Relaxed structures: Ta3NbO10

In Ta3NbO10, every Nb atom was replaced by V or Sb. Each began in the structure of Ta3NbO10, and the atoms and the lattice relaxed within its symmetry.

Ta3SbO10 (Pmm2), relaxed in PBEsol (VASP):
{"group": "Pmm2", "cell": {"a": 3.852, "b": 3.853, "c": 13.029}, "sites": [["O", "1a", 0, 0, 0.001], ["O", "1a", 0, 0, 0.3147], ["O", "1a", 0, 0, 0.6889], ["O", "1b", 0, 0.5, 0.1534], ["O", "1b", 0, 0.5, 0.8537], ["O", "1c", 0.5, 0, 0.1855], ["O", "1c", 0.5, 0, 0.4993], ["O", "1c", 0.5, 0, 0.8123], ["O", "1d", 0.5, 0.5, 0.3529], ["O", "1d", 0.5, 0.5, 0.6471], ["Sb", "1a", 0, 0, 0.8522], ["Ta", "1a", 0, 0, 0.1444], ["Ta", "1c", 0.5, 0, 0.3509], ["Ta", "1c", 0.5, 0, 0.6438]]}

Ta3VO10 (Pm), held on the lattice of Ta3NbO10, relaxed in PBEsol (VASP):
{"group": "Pm", "cell": {"a": 3.883, "b": 3.839, "c": 12.986, "beta": 90.09}, "sites": [["O", "1a", 0.0035, 0, 0.3108], ["O", "1a", 0.008, 0, 0.6953], ["O", "1a", 0.4997, 0, 0.137], ["O", "1a", 0.5108, 0, 0.8505], ["O", "1a", 0.9978, 0, 0.9892], ["O", "1b", 0.0014, 0.5, 0.1805], ["O", "1b", 0.0082, 0.5, 0.5036], ["O", "1b", 0.5054, 0.5, 0.3497], ["O", "1b", 0.5134, 0.5, 0.6505], ["O", "1b", 0.9964, 0.5, 0.8208], ["Ta", "1a", 0.9943, 0, 0.1416], ["Ta", "1b", 0.0078, 0.5, 0.3583], ["Ta", "1b", 0.0284, 0.5, 0.6567], ["V", "1a", 0.9248, 0, 0.8556]]}
